Relaxed structures: CrSbSe3

In CrSbSe3, one Sb atom in 8 was replaced by Sn or Hg. All runs used one cell of 40 atoms, in which the atoms and the lattice relaxed.

CrSbSe3 (Pnma), spin-polarized, relaxed in r2SCAN+rVV10:
{"group": "Pnma", "cell": {"a": 9.242, "b": 3.804, "c": 13.365}, "sites": [["Cr", "4c", 0.1569, 0.75, 0.0442], ["Sb", "4c", 0.0292, 0.75, 0.6583], ["Se", "4c", 0.001, 0.25, 0.1075], ["Se", "4c", 0.1728, 0.75, 0.4837], ["Se", "4c", 0.2138, 0.25, 0.7128]]}

Sn substituting for Sb in CrSbSe3 (Pnma), 1 in 8, spin-polarized, relaxed in r2SCAN:
40
Lattice="0 -7.6376 0 9.3895 0 -0.0247 -0.0362 -3.8188 13.4839" pbc="T T T"
Se 3.035 -4.792 0.239
Se 3.035 -0.937 0.239
Cr 7.915 -4.785 0.575
Cr 7.915 -0.943 0.575
Se 9.371 -6.683 1.418
Se 9.377 -2.864 1.412
Sn 5.042 -6.683 2.058
Sb 5.098 -2.864 2.149
Se 6.764 -4.756 2.837
Se 6.764 -0.973 2.837
Se 1.998 -8.589 3.884
Se 1.998 -4.776 3.884
Sb 0.306 -6.683 4.624
Sb 0.303 -2.864 4.604
Se 4.628 -6.683 5.277
Se 4.653 -2.864 5.285
Cr 3.208 -8.591 6.137
Cr 3.208 -4.775 6.137
Se 7.711 -8.591 6.49
Se 7.711 -4.775 6.49
Se 1.615 -2.864 6.945
Se 1.621 -6.683 6.953
Cr 6.121 -6.683 7.299
Cr 6.123 -2.864 7.313
Se 4.683 -8.591 8.166
Se 4.683 -4.774 8.166
Sb 9.031 -8.591 8.806
Sb 9.031 -4.775 8.806
Se 7.34 -6.683 9.554
Se 7.353 -2.864 9.562
Se 2.646 -10.502 10.643
Se 2.648 -6.683 10.661
Sb 4.335 -8.596 11.404
Sb 4.335 -4.77 11.404
Se -0.02 -8.586 12.05
Se -0.02 -4.78 12.05
Cr 1.417 -10.502 12.895
Cr 1.418 -6.683 12.915
Se 6.368 -10.502 13.19
Se 6.302 -6.683 13.252

Sn substituting for Sb in CrSbSe3 (Pnma), 1 in 8, spin-polarized, relaxed in PBEsol:
40
Lattice="0 -7.5525 0 9.0756 0 -0.0285 -0.0415 -3.7762 13.0895" pbc="T T T"
Se 2.971 -4.725 0.237
Se 2.971 -0.94 0.237
Cr 7.602 -4.733 0.534
Cr 7.602 -0.931 0.534
Se 9.032 -6.608 1.365
Se 9.038 -2.832 1.355
Sn 4.692 -6.608 2.091
Sb 4.799 -2.832 2.153
Se 6.534 -4.71 2.776
Se 6.534 -0.954 2.776
Se 1.902 -8.495 3.751
Se 1.902 -4.722 3.751
Sb 0.135 -6.608 4.422
Sb 0.124 -2.832 4.401
Se 4.44 -6.608 5.137
Se 4.462 -2.832 5.134
Cr 3.045 -8.495 5.976
Cr 3.045 -4.722 5.976
Se 7.485 -8.495 6.278
Se 7.485 -4.722 6.278
Se 1.523 -6.608 6.774
Se 1.516 -2.832 6.767
Cr 5.964 -6.608 7.076
Cr 5.969 -2.832 7.089
Se 4.556 -8.498 7.936
Se 4.556 -4.719 7.936
Sb 8.881 -8.495 8.618
Sb 8.881 -4.722 8.618
Se 7.113 -6.608 9.301
Se 7.129 -2.832 9.306
Se 2.569 -10.385 10.297
Se 2.569 -6.608 10.307
Sb 4.332 -8.499 10.985
Sb 4.332 -4.718 10.985
Se 0.003 -8.491 11.688
Se 0.003 -4.726 11.688
Cr 1.415 -10.385 12.52
Cr 1.422 -6.608 12.542
Se 6.097 -10.385 12.791
Se 6.055 -6.608 12.834

Sn substituting for Sb in CrSbSe3 (Pnma), 1 in 8, spin-polarized, relaxed in r2SCAN+rVV10:
40
Lattice="0 -7.6064 0 9.2643 0 -0.0253 -0.0371 -3.8032 13.3025" pbc="T T T"
Se 3.022 -4.773 0.24
Se 3.022 -0.932 0.24
Cr 7.79 -4.764 0.568
Cr 7.79 -0.941 0.568
Se 9.242 -6.656 1.407
Se 9.248 -2.852 1.403
Sn 4.909 -6.656 2.061
Sb 4.972 -2.852 2.15
Se 6.653 -4.739 2.822
Se 6.653 -0.966 2.822
Se 1.956 -8.555 3.808
Se 1.956 -4.756 3.808
Sb 0.245 -6.656 4.529
Sb 0.24 -2.852 4.512
Se 4.558 -6.656 5.193
Se 4.586 -2.852 5.206
Cr 3.143 -8.555 6.055
Cr 3.143 -4.756 6.055
Se 7.63 -8.556 6.395
Se 7.63 -4.755 6.395
Se 1.576 -6.656 6.87
Se 1.571 -2.852 6.864
Cr 6.062 -6.656 7.202
Cr 6.064 -2.852 7.219
Se 4.626 -8.556 8.071
Se 4.626 -4.755 8.071
Sb 8.968 -8.556 8.723
Sb 8.968 -4.755 8.723
Se 7.256 -6.656 9.451
Se 7.272 -2.852 9.461
Se 2.623 -10.459 10.469
Se 2.624 -6.656 10.489
Sb 4.334 -8.561 11.206
Sb 4.334 -4.751 11.206
Se -0.016 -8.549 11.875
Se -0.016 -4.762 11.875
Cr 1.418 -10.459 12.715
Cr 1.423 -6.656 12.74
Se 6.251 -10.459 13.008
Se 6.195 -6.656 13.062

Hg substituting for Sb in CrSbSe3 (Pnma), 1 in 8, spin-polarized, relaxed in r2SCAN:
40
Lattice="0 -7.64 0 9.2659 0 -0.0568 -0.0798 -3.82 13.6824" pbc="T T T"
Se 2.993 -4.844 0.277
Se 2.993 -0.886 0.277
Cr 7.816 -4.784 0.541
Cr 7.816 -0.946 0.541
Se 9.236 -6.685 1.399
Se 9.238 -2.865 1.418
Hg 4.965 -6.685 1.764
Sb 5.031 -2.865 2.258
Se 6.623 -4.801 2.825
Se 6.623 -0.929 2.825
Se 1.945 -8.591 3.951
Se 1.945 -4.779 3.951
Sb 0.256 -6.685 4.69
Sb 0.244 -2.865 4.677
Se 4.582 -6.685 5.365
Se 4.594 -2.865 5.359
Cr 3.164 -8.588 6.218
Cr 3.164 -4.782 6.218
Se 7.578 -8.588 6.572
Se 7.578 -4.782 6.572
Se 1.572 -6.685 7.018
Se 1.559 -2.865 7.013
Cr 5.98 -6.685 7.417
Cr 6.011 -2.865 7.416
Se 4.571 -8.603 8.283
Se 4.571 -4.767 8.283
Sb 8.92 -8.589 8.851
Sb 8.92 -4.781 8.851
Se 7.267 -2.865 9.646
Se 7.244 -6.685 9.657
Se 2.589 -10.505 10.836
Se 2.581 -6.685 10.905
Sb 4.266 -8.605 11.668
Sb 4.266 -4.765 11.668
Se -0.06 -8.574 12.232
Se -0.06 -4.796 12.232
Cr 1.324 -10.505 13.078
Se 6.349 -10.505 13.147
Cr 1.338 -6.685 13.142
Se 6.132 -6.685 13.472

Hg substituting for Sb in CrSbSe3 (Pnma), 1 in 8, spin-polarized, relaxed in PBEsol:
40
Lattice="0 -7.5386 0 9.1079 0 -0.1045 -0.153 -3.7693 13.0088" pbc="T T T"
Se 3.014 -4.774 0.292
Se 3.014 -0.879 0.292
Cr 7.647 -4.732 0.413
Cr 7.647 -0.922 0.413
Se 9.067 -6.596 1.255
Se 9.061 -2.827 1.254
Hg 4.689 -6.596 2.1
Sb 4.886 -2.827 2.157
Se 6.602 -4.71 2.684
Se 6.602 -0.944 2.684
Se 1.806 -8.488 3.713
Se 1.806 -4.704 3.713
Sb -0.009 -2.827 4.322
Sb 0.054 -6.596 4.369
Se 4.331 -6.596 5.019
Se 4.392 -2.827 5.061
Cr 2.961 -8.485 5.923
Cr 2.961 -4.707 5.923
Se 7.406 -8.478 6.151
Se 7.406 -4.714 6.151
Se 1.459 -6.596 6.729
Se 1.433 -2.827 6.708
Cr 5.887 -6.596 6.963
Cr 5.91 -2.827 7.001
Se 4.498 -8.479 7.858
Se 4.498 -4.714 7.858
Sb 8.839 -8.479 8.459
Sb 8.839 -4.713 8.459
Se 7.073 -6.596 9.161
Se 7.108 -2.827 9.192
Se 2.494 -10.366 10.212
Se 2.521 -6.596 10.276
Sb 4.264 -8.503 10.964
Sb 4.264 -4.69 10.964
Se -0.048 -8.459 11.609
Se -0.048 -4.733 11.609
Cr 1.336 -10.366 12.425
Cr 1.379 -6.596 12.489
Se 6.076 -10.366 12.593
Se 5.973 -6.596 12.67

Hg substituting for Sb in CrSbSe3 (Pnma), 1 in 8, spin-polarized, relaxed in r2SCAN+rVV10:
40
Lattice="0 -7.6067 0 9.2523 0 -0.0827 -0.1206 -3.8034 13.2479" pbc="T T T"
Se 3.031 -4.82 0.293
Se 3.031 -0.885 0.293
Cr 7.781 -4.768 0.459
Cr 7.781 -0.937 0.459
Se 9.216 -6.656 1.315
Se 9.215 -2.853 1.322
Hg 4.825 -6.656 2.13
Sb 4.995 -2.853 2.186
Se 6.661 -4.739 2.74
Se 6.661 -0.966 2.74
Se 1.883 -8.559 3.771
Se 1.883 -4.752 3.771
Sb 0.178 -6.656 4.482
Sb 0.147 -2.853 4.462
Se 4.47 -6.656 5.104
Se 4.524 -2.853 5.145
Cr 3.077 -8.557 6.009
Cr 3.077 -4.755 6.009
Se 7.556 -8.558 6.298
Se 7.556 -4.754 6.298
Se 1.523 -6.656 6.828
Se 1.513 -2.853 6.817
Cr 5.99 -6.656 7.12
Cr 6.004 -2.853 7.151
Se 4.572 -8.553 8.012
Se 4.572 -4.759 8.012
Sb 8.918 -8.555 8.606
Sb 8.918 -4.757 8.606
Se 7.206 -6.656 9.345
Se 7.237 -2.853 9.372
Se 2.577 -10.459 10.418
Se 2.603 -6.656 10.482
Sb 4.284 -8.579 11.24
Sb 4.284 -4.733 11.24
Se -0.056 -8.538 11.808
Se -0.056 -4.774 11.808
Cr 1.349 -10.459 12.645
Cr 1.381 -6.656 12.703
Se 6.182 -10.459 12.864
Se 6.086 -6.656 12.941
